Relaxed structures: Ga2AsSb

One point defect at a time was put into Ga2AsSb: Ga vacancy (next to 3 As and 1 Sb); Sb-on-As antisite (site 2 of 2). The perfect cell has 24 atoms. Its lattice was held, and the atoms relaxed.

Ga2AsSb (Pmm2), relaxed in PBE (VASP):
{"group": "Pmm2", "cell": {"a": 4.237, "b": 12.752, "c": 5.952}, "sites": [["As", "1b", 0, 0.5, 0.2462], ["As", "2h", 0.5, 0.3446, 0.7484], ["Ga", "1a", 0, 0, 0.0163], ["Ga", "1d", 0.5, 0.5, 0.4852], ["Ga", "2g", 0, 0.3464, 0.9845], ["Ga", "2h", 0.5, 0.1808, 0.5171], ["Sb", "1c", 0.5, 0, 0.7509], ["Sb", "2g", 0, 0.1772, 0.2508]]}

A neutral Ga vacancy (next to 3 As and 1 Sb) in Ga2AsSb (Pmm2), 24-atom cell, relaxed in PBE (VASP):
23
Lattice="-4.2369 0 -5.9515 4.2369 0 -5.9515 0 -12.7519 0" pbc="T T T"
Sb 0 -3.026 -10.803
Sb 0 -10.547 -10.476
As 0 -6.049 -10.355
Ga -2.124 -6.235 -8.906
Ga 2.124 -6.235 -8.906
Ga -1.98 -2.441 -8.938
Ga 1.98 -2.441 -8.938
Ga -2.105 -10.421 -8.797
Ga 2.105 -10.421 -8.797
Sb -2.047 -0.081 -7.526
Sb 2.047 -0.081 -7.526
As -2.105 -8.303 -7.415
As 2.105 -8.303 -7.415
As -2.199 -4.278 -7.289
As 2.199 -4.278 -7.289
Ga 0 -4.348 -6.099
Ga 0 -8.24 -5.967
Ga 0 -0.009 -5.829
Sb 0 -10.467 -4.454
As 0 -6.264 -4.423
Sb 0 -2.251 -4.413
Ga 0 -8.145 -0.032
Ga 0 -0.239 -0.005

A neutral Sb-on-As antisite (site 2 of 2) in Ga2AsSb (Pmm2), 24-atom cell, relaxed in PBE (VASP):
{"group": "Amm2", "cell": {"a": 12.752, "b": 8.474, "c": 11.903}, "sites": [["As", "2b", 0.5, 0, 0.3763], ["As", "8f", 0.3417, 0.2498, 0.1254], ["Ga", "2a", 0, 0, 0.4926], ["Ga", "2a", 0, 0, 0.9937], ["Ga", "4c", 0.3367, 0, 0.0119], ["Ga", "4c", 0.3455, 0, 0.5068], ["Ga", "4e", 0.5, 0.2394, 0.2511], ["Ga", "8f", 0.1798, 0.2492, 0.7427], ["Sb", "2b", 0.5, 0, 0.876], ["Sb", "4c", 0.1736, 0, 0.8749], ["Sb", "4c", 0.1764, 0, 0.3746], ["Sb", "4d", 0, 0.2497, 0.6252]]}
